Relaxed structures: Cd3ZnS4

Biaxial strain was applied to Cd3ZnS4 in the (001) plane. Positive strain is tensile. The atoms and the rest of the lattice relaxed, so that the only stress is the imposed one.

Cd3ZnS4 (P-43m), -1% biaxial strain in the (001) plane, relaxed in PBEsol:
{"group": "P-42m", "cell": {"a": 5.648, "c": 5.784}, "sites": [["Cd", "1d", 0.5, 0.5, 0], ["Cd", "2f", 0, 0.5, 0.5], ["S", "4n", 0.2367, 0.2367, 0.763], ["Zn", "1a", 0, 0, 0]]}

Cd3ZnS4 (P-43m), -0.5% biaxial strain in the (001) plane, relaxed in PBEsol:
{"group": "P-42m", "cell": {"a": 5.676, "c": 5.745}, "sites": [["Cd", "1d", 0.5, 0.5, 0], ["Cd", "2f", 0, 0.5, 0.5], ["S", "4n", 0.2368, 0.2368, 0.7631], ["Zn", "1a", 0, 0, 0]]}

Cd3ZnS4 (P-43m), +0.5% biaxial strain in the (001) plane, relaxed in PBEsol:
{"group": "P-42m", "cell": {"a": 5.733, "c": 5.664}, "sites": [["Cd", "1d", 0.5, 0.5, 0], ["Cd", "2f", 0, 0.5, 0.5], ["S", "4n", 0.2369, 0.2369, 0.7632], ["Zn", "1a", 0, 0, 0]]}

Cd3ZnS4 (P-43m), +1% biaxial strain in the (001) plane, relaxed in PBEsol:
{"group": "P-42m", "cell": {"a": 5.762, "c": 5.623}, "sites": [["Cd", "1d", 0.5, 0.5, 0], ["Cd", "2f", 0, 0.5, 0.5], ["S", "4n", 0.237, 0.237, 0.7633], ["Zn", "1a", 0, 0, 0]]}

Cd3ZnS4 (P-43m), +1% biaxial strain in the (001) plane, other dimensions held, relaxed in PBEsol:
{"group": "P-42m", "cell": {"a": 5.762, "c": 5.705}, "sites": [["Cd", "1d", 0.5, 0.5, 0], ["Cd", "2f", 0, 0.5, 0.5], ["S", "4n", 0.237, 0.237, 0.7631], ["Zn", "1a", 0, 0, 0]]}
